Computed properties of HfMoZrNbO8 (P2)

This crystal was modelled from HfTiO4 (I-4m2; itself made from TiO2 by substitution) by replacing 50% of the Ti by Zr in an ordered pattern, then replacing 50% of the Hf by Mo in an ordered pattern, then replacing Ti by Nb.

The geometry is from PBEsol (VASP, 520 eV cutoff) under symmetry constraints. Single-point runs followed with r2SCAN (VASP). Values from the machine-learned potential CHGNet 0.3.0 follow a separate relaxation.

Computing times, on virtual CPUs of a shared server
Method | k-points | One run
PBEsol (VASP) | 5×6×6 | 1.8 min on 16 CPUs
r2SCAN (VASP) | 5×6×6 | 4.1 min on 12 CPUs
CHGNet 0.3.0 | n/a | under 1 s on 1 CPU
One run is the wall time to compute the 12-atom cell from scratch, at fixed geometry with those k-points, plus any analysis of its bands, orbitals and charges, which differs between methods.

PBEsol often misses the gap of magnetic compounds like this one. The density of states is a broadened average over interpolated bands, and can be 20% or more from the value at the Fermi level itself. The spins were started parallel, and another order may lie lower.

data_HfMoZrNbO8
_symmetry_space_group_name_H-M 'P2'
_symmetry_Int_Tables_number 3
_cell_length_a 5.648
_cell_length_b 5.645
_cell_length_c 5.783
_cell_angle_alpha 90
_cell_angle_beta 118.94
_cell_angle_gamma 90
loop_
_atom_site_label
_atom_site_fract_x
_atom_site_fract_y
_atom_site_fract_z
O1 0.787 0.7382 0.0857
O2 0.2973 0.2525 0.0823
O3 0.2087 0.0061 0.4163
O4 0.3033 0.505 0.6
Zr1 0 0.9928 0
Nb1 0.5 0.4985 0
Mo1 0 0.7542 0.5
Hf1 0.5 0.251 0.5

Property | Method and value
Formation energy (eV/atom) | PBEsol gives −2.842
Spin moment per atom (μB) | PBEsol gives 0.24, r2SCAN gives 0.25
Volume per atom (Å³) | PBEsol gives 13.45, CHGNet 0.3.0 gives 14.21
Bulk modulus (GPa) | CHGNet 0.3.0 gives 134
Density of states within 0.4 eV of E_F (states/eV per atom) | PBEsol gives 0.23, r2SCAN gives 0.13

It has no band gap in PBEsol, and the states at the Fermi level are mainly Mo d and Nb d.

At 0 K, CHGNet 0.3.0 finds no imaginary vibration at the zone centre.